Crystal record: WTa2Ru5 (Fmm2)

WTa2Ru5 was built from WMo2Ru5 (Fmm2) by replacing Mo by Ta.

How was it computed?
We optimised the atoms and lattice with plane-wave r2SCAN, keeping the symmetry. For comparison we relaxed it with PBEsol.

Computing times, on virtual CPUs of a shared Intel Xeon server
Method | k-points | One run
r2SCAN | 9×9×9 | 2.6 min on 2 CPUs
PBEsol | 9×9×9 | 2.6 min on 2 CPUs
HSE06 | 7×7×7 | 1.9 min on 8 CPUs
One run is the wall time to compute the 8-atom cell from scratch, at fixed geometry with those k-points, plus any analysis of its bands, orbitals and charges, which differs between methods.

The resistivity is only the part that phonons cause in a perfect, ordered crystal, by the Boltzmann equation with harmonic phonons and no thermal expansion. In tests, half of 74 compounds measured 1.1 to 2 times r2SCAN's value, or 1.2 to 2.1 times PBEsol's, in part from their defects. A quarter measured more, carbides often several times as much, and a few about a third less than was computed. Spin-orbit coupling is left out, and can matter with Ta or W: in tests with Ta, W, Re, Ir and Pt, leaving it out put the resistivity 4 to 36% low. With a mean free path under about 3 nm a real metal's resistivity begins to saturate. That is left out, and may be why PBEsol puts titanium's and vanadium's about 25% high. The mean over directions is the inverse of the mean conductivity, and is near a polycrystal's value.

Where are the atoms?
The crystal is orthorhombic, Fmm2 (No. 42), with a = 5.758 Å, b = 8.886 Å, c = 9.324 Å. Its sites are Ta 8c (0, 0.226, 0.313); Ru 4a (0, 0, 0.503), 8b (1/4, 1/4, 0.065), 8d (0.267, 0, 0.256); W 4a (0, 0, 0.009).

What does the calculation predict?
Formation energy (eV/atom): r2SCAN gives −0.142, PBEsol gives −0.121
Volume per atom (Å³): r2SCAN gives 14.91, PBEsol gives 14.69
Resistivity from phonons at 300 K (mean over directions), in μΩ cm: PBEsol gives 53.2
Bulk modulus (GPa): PBEsol gives 292

It has no band gap in r2SCAN. It has none in HSE06 either.

What is known of its stability?
At 0 K, r2SCAN finds an imaginary vibration in a supercell of 64 atoms, which may only come from too few k-points, though PBEsol finds no imaginary vibration in a supercell of 64 atoms.